Computed properties of AsAl3N2P2 (P3m1)

AsAl3N2P2 was built from InAl3N2P2 (P3m1; itself made from InGa3N4 by substitution) by replacing In by As.

Structure relaxed by r2SCAN in the program VASP. Also run on that structure: RPA@r2SCAN (VASP). Relaxed separately: PBEsol (VASP) and the machine-learned potential PET-OMat-S.

Computing times, on virtual CPUs of a shared Intel Xeon server
Method | k-points | One run
r2SCAN (VASP) | 11×11×3 | not given
r2SCAN (GPAW) | 11×11×3 | 2.4 min on 6 CPUs
PBEsol (VASP) | 11×11×3 | not given
OFR2 (VASP) | 11×11×3 | not given
HSE06 (VASP) | 12×12×4 | not given
RPA@r2SCAN (VASP) | n/a | not given
PET-OMat-S | n/a | under 1 s on 1 CPU
One run is the wall time to compute the 8-atom cell from scratch, at fixed geometry with those k-points, plus any analysis of its bands, orbitals and charges, which differs between methods. HSE06 (VASP) takes its exact exchange from every second k-point along each axis. The RPA's time for a cell covers about twenty starts of its program, on the primitive cell and several k-meshes, which count as one run.

A machine-learned potential finds that this structure, once disturbed, distorts and gains at least 8 meV per atom. The formation energy's elemental references include orthorhombic P. The RPA's numerical error is about 5 meV per atom in a crystal with a clear gap and 15 in one without, or at times three times that, so it doesn't resolve smaller differences. The density of states is a broadened average over interpolated bands, and can be 20% or more from the value at the Fermi level itself.

The crystal is trigonal (P3m1). Its primitive cell in fractional coordinates:
a, b, c = 3.269, 3.269, 13.711 Å; α, β, γ = 90°, 90°, 120°
N 0 0 0.3184
N 0 0 0.7636
Al 0.6667 0.3333 0.2845
Al 0.6667 0.3333 0.7516
Al 0 0 0.4588
P 0.6667 0.3333 0.1077
P 0.6667 0.3333 0.5492
As 0 0 0.0081

At 0 K, PET-OMat-S finds almost no stiffness against one strain.

Formation energy (eV/atom): r2SCAN gives −0.546, PBEsol gives −0.475, RPA@r2SCAN gives −0.519, PET-OMat-S gives −0.453
Volume per atom (Å³): r2SCAN gives 15.86, PBEsol gives 15.55, PET-OMat-S gives 16.10
Density of states at E_F (states/eV per atom): r2SCAN gives 0.28, PBEsol gives 0.30

It has no band gap in r2SCAN, and the states at the Fermi level are mainly P p and As p. It has none in HSE06 either.